Relaxed structures: BaMg2Sb2

In BaMg2Sb2, every Sb atom was replaced by P or As. Each began in the structure of BaMg2Sb2, and the atoms and the lattice relaxed within its symmetry.

BaMg2As2 (P-3m1), held on the lattice of BaMg2Sb2, relaxed in LDA (GPAW):
{"group": "P-3m1", "cell": {"a": 4.705, "c": 7.971}, "sites": [["As", "2d", "1/3", "2/3", 0.276], ["Ba", "1a", 0, 0, 0], ["Mg", "2d", "1/3", "2/3", 0.6214]]}
